Relaxed structures: LaMnRuP2

Films of LaMnRuP2 with (100) faces were cut to different thicknesses. Each has the bulk's composition, and bare surfaces. The in-plane lattice was held at the bulk's, and all atoms relaxed.

The (100) surface of LaMnRuP2 (I-4m2), 4.0 Å film, spin-polarized, relaxed in PBEsol:
10
Lattice="10.1275 0 0 0 3.9935 0 0 0 14.9967" pbc="T T F"
P 1.219 1.997 6.224
Ru 2.336 0 6.462
La 5.292 1.997 6.696
P 8.73 1.997 6.651
Mn 7.742 0 7.05
Mn 2.678 1.997 7.947
La 0.228 0 8.301
P 3.666 0 8.346
Ru 7.399 1.997 8.535
P 6.283 0 8.773

The (100) surface of LaMnRuP2 (I-4m2), 6.0 Å film, spin-polarized, relaxed in PBEsol (doubtful):
15
Lattice="10.1275 0 0 0 3.9935 0 0 0 16.9935" pbc="T T F"
La 4.925 1.997 6.336
P 1.622 1.997 6.513
P 8.526 1.997 6.471
Ru 2.661 0 6.651
Mn 7.586 0 6.735
La 0.048 0 8.497
P 3.881 0 8.497
P 6.209 0 8.497
Mn 2.739 1.997 8.497
Ru 7.375 1.997 8.497
Ru 2.661 0 10.342
Mn 7.586 0 10.258
P 1.622 1.997 10.481
P 8.526 1.997 10.522
La 4.925 1.997 10.658

The (100) surface of LaMnRuP2 (I-4m2), 8.0 Å film, spin-polarized, relaxed in PBEsol:
20
Lattice="10.1275 0 0 0 3.9935 0 0 0 18.9902" pbc="T T F"
La 4.95 1.997 6.285
P 8.203 1.997 6.341
P 1.898 1.997 6.545
Ru 2.973 0 6.76
Mn 7.287 0 6.76
La 0.029 0 7.954
Ru 7.355 1.997 8.505
Mn 2.785 1.997 8.628
P 3.841 0 8.815
P 6.254 0 8.829
P 1.19 1.997 10.161
P 8.905 1.997 10.175
Mn 7.848 0 10.362
Ru 2.292 0 10.486
La 5.092 1.997 11.036
Mn 2.223 1.997 12.23
Ru 8.037 1.997 12.23
P 6.962 0 12.445
P 3.139 0 12.649
La 10.014 0 12.705

The (100) surface of LaMnRuP2 (I-4m2), 10.0 Å film, spin-polarized, relaxed in PBEsol:
25
Lattice="10.1275 0 0 0 3.9935 0 0 0 20.987" pbc="T T F"
P 8.353 1.997 6.341
La 4.939 1.997 6.389
P 1.729 1.997 6.491
Ru 2.763 0 6.636
Mn 7.44 0 6.709
La 0.028 0 8.202
Ru 7.537 1.997 8.514
P 3.698 0 8.627
Mn 2.648 1.997 8.565
P 6.432 0 8.698
Ru 2.398 0 10.493
Mn 7.756 0 10.493
P 1.329 1.997 10.493
La 5.063 1.997 10.493
P 8.788 1.997 10.493
P 6.432 0 12.289
P 3.698 0 12.36
Mn 2.648 1.997 12.422
Ru 7.537 1.997 12.473
La 0.028 0 12.785
Mn 7.44 0 14.278
Ru 2.763 0 14.351
P 1.729 1.997 14.496
La 4.939 1.997 14.598
P 8.353 1.997 14.646
